Relaxed structures: SiGe

The crystal structure of SiGe was changed from Pm to zinc blende, NiAs type or wurtzite. The composition was held, and the atoms and the lattice relaxed within each structure's symmetry.

SiGe (Pm), relaxed in PBE (VASP):
{"group": "Pm", "cell": {"a": 6.508, "b": 3.943, "c": 6.829, "beta": 90.01}, "sites": [["Ge", "1a", 0.0644, 0, 0.1685], ["Ge", "1a", 0.566, 0, 0.8388], ["Ge", "1b", 0.0564, 0.5, 0.665], ["Ge", "1b", 0.4385, 0.5, 0.6613], ["Si", "1a", 0.4401, 0, 0.1717], ["Si", "1a", 0.9388, 0, 0.8352], ["Si", "1b", 0.5644, 0.5, 0.328], ["Si", "1b", 0.9313, 0.5, 0.3315]]}

SiGe (Pm), relaxed in r2SCAN (VASP):
{"group": "Pm", "cell": {"a": 6.461, "b": 3.911, "c": 6.773, "beta": 90.03}, "sites": [["Ge", "1a", 0.0644, 0, 0.1682], ["Ge", "1a", 0.5656, 0, 0.8381], ["Ge", "1b", 0.0574, 0.5, 0.6652], ["Ge", "1b", 0.4382, 0.5, 0.6619], ["Si", "1a", 0.4397, 0, 0.1713], ["Si", "1a", 0.9383, 0, 0.8349], ["Si", "1b", 0.5645, 0.5, 0.3286], ["Si", "1b", 0.9318, 0.5, 0.3317]]}

SiGe (Pm), relaxed in LDA (CP2K):
{"group": "Pm", "cell": {"a": 6.379, "b": 3.862, "c": 6.682, "beta": 90.02}, "sites": [["Ge", "1a", 0.0641, 0, 0.1681], ["Ge", "1a", 0.5655, 0, 0.8374], ["Ge", "1b", 0.0582, 0.5, 0.6654], ["Ge", "1b", 0.4381, 0.5, 0.6628], ["Si", "1a", 0.4391, 0, 0.1706], ["Si", "1a", 0.9384, 0, 0.8346], ["Si", "1b", 0.5641, 0.5, 0.3292], ["Si", "1b", 0.9324, 0.5, 0.3319]]}
